Relaxed structures: SnF4

In SnF4, one Sn atom in 5 was replaced by Al, Ga or In. All runs used one cell of 25 atoms, in which the atoms and the lattice relaxed.

SnF4 (I4/mmm), relaxed in PBE+D3(BJ):
{"group": "I4/mmm", "cell": {"a": 4.139, "c": 8.16}, "sites": [["F", "4c", 0, 0.5, 0], ["F", "4e", 0, 0, 0.2331], ["Sn", "2a", 0, 0, 0]]}

Al substituting for Sn in SnF4 (I4/mmm), 1 in 5, spin-polarized, relaxed in r2SCAN+D3(BJ):
{"group": "I4/m", "cell": {"a": 8.88, "c": 7.887}, "sites": [["Al", "2a", 0, 0, 0], ["F", "4c", 0, 0.5, 0], ["F", "4e", 0, 0, 0.2221], ["F", "8h", 0.0927, 0.1862, 0], ["F", "8h", 0.0934, 0.2018, 0.5], ["F", "16i", 0.106, 0.6986, 0.2597], ["Sn", "8h", 0.1137, 0.6976, 0.5]]}

Al substituting for Sn in SnF4 (I4/mmm), 1 in 5, spin-polarized, relaxed in PBE+D3(BJ):
{"group": "I4/m", "cell": {"a": 9.032, "c": 8.319}, "sites": [["Al", "2a", 0, 0, 0], ["F", "4c", 0, 0.5, 0], ["F", "4e", 0, 0, 0.2112], ["F", "8h", 0.0934, 0.1861, 0], ["F", "8h", 0.0942, 0.2027, 0.5], ["F", "16i", 0.1064, 0.6983, 0.2705], ["Sn", "8h", 0.1133, 0.6976, 0.5]]}

Ga substituting for Sn in SnF4 (I4/mmm), 1 in 5, spin-polarized, relaxed in r2SCAN+D3(BJ):
{"group": "I4/m", "cell": {"a": 8.957, "c": 7.908}, "sites": [["F", "4c", 0, 0.5, 0], ["F", "4e", 0, 0, 0.2294], ["F", "8h", 0.0954, 0.2009, 0.5], ["F", "8h", 0.0971, 0.1934, 0], ["F", "16i", 0.1019, 0.7008, 0.2599], ["Ga", "2a", 0, 0, 0], ["Sn", "8h", 0.1089, 0.6985, 0.5]]}

Ga substituting for Sn in SnF4 (I4/mmm), 1 in 5, spin-polarized, relaxed in PBE+D3(BJ):
{"group": "I4/m", "cell": {"a": 9.119, "c": 8.334}, "sites": [["F", "4c", 0, 0.5, 0], ["F", "4e", 0, 0, 0.2182], ["F", "8h", 0.096, 0.201, 0.5], ["F", "8h", 0.0983, 0.1946, 0], ["F", "16i", 0.1013, 0.701, 0.2703], ["Ga", "2a", 0, 0, 0], ["Sn", "8h", 0.1082, 0.6986, 0.5]]}

In substituting for Sn in SnF4 (I4/mmm), 1 in 5, spin-polarized, relaxed in r2SCAN+D3(BJ) (doubtful):
{"group": "I4/m", "cell": {"a": 9.108, "c": 7.915}, "sites": [["F", "4c", 0, 0.5, 0], ["F", "4e", 0, 0, 0.255], ["F", "8h", 0.1015, 0.2016, 0.5], ["F", "8h", 0.104, 0.2066, 0], ["F", "16i", 0.0926, 0.7054, 0.2599], ["In", "2a", 0, 0, 0], ["Sn", "8h", 0.0989, 0.7004, 0.5]]}

In substituting for Sn in SnF4 (I4/mmm), 1 in 5, spin-polarized, relaxed in PBE+D3(BJ):
{"group": "I4/m", "cell": {"a": 9.263, "c": 8.301}, "sites": [["F", "4c", 0, 0.5, 0], ["F", "4e", 0, 0, 0.2436], ["F", "8h", 0.1012, 0.2007, 0.5], ["F", "8h", 0.1039, 0.2073, 0], ["F", "16i", 0.0925, 0.7051, 0.2691], ["In", "2a", 0, 0, 0], ["Sn", "8h", 0.0989, 0.7005, 0.5]]}
